Relaxed structures: InGaBi2

The amount of Sn in InGaBi2 was varied, by putting it in place of one Ga atom in cells of 32 and 16 atoms. In each cell the atoms and the lattice relaxed.

InGaBi2 (P-4m2), relaxed in LDA (VASP):
{"group": "P-4m2", "cell": {"a": 4.754, "c": 4.74}, "sites": [["Bi", "2g", 0, 0.5, 0.6055], ["Ga", "1b", 0.5, 0.5, 0], ["In", "1a", 0, 0, 0]]}

Sn substituting for Ga in InGaBi2 (P-4m2), 12.5% Sn, relaxed in LDA (VASP):
{"group": "I-42m", "cell": {"a": 13.506, "c": 9.501}, "sites": [["Bi", "8i", 0.1243, 0.1243, 0.6922], ["Bi", "8i", 0.1305, 0.1305, 0.1973], ["Bi", "16j", 0.1239, 0.3745, 0.8044], ["Ga", "2b", 0, 0, 0.5], ["Ga", "4c", 0, 0.5, 0], ["Ga", "8i", 0.2479, 0.2479, 0.498], ["In", "8f", 0, 0.2515, 0], ["In", "8g", 0, 0.2518, 0.5], ["Sn", "2a", 0, 0, 0]]}

Sn substituting for Ga in InGaBi2 (P-4m2), 25% Sn, relaxed in LDA (VASP):
{"group": "I-4m2", "cell": {"a": 9.558, "c": 9.61}, "sites": [["Bi", "8i", 0, 0.2479, 0.3044], ["Bi", "8i", 0, 0.2602, 0.8093], ["Ga", "2b", 0, 0, 0.5], ["Ga", "4f", 0, 0.5, 0.0116], ["In", "8g", 0.2449, 0.2449, 0.5], ["Sn", "2a", 0, 0, 0]]}
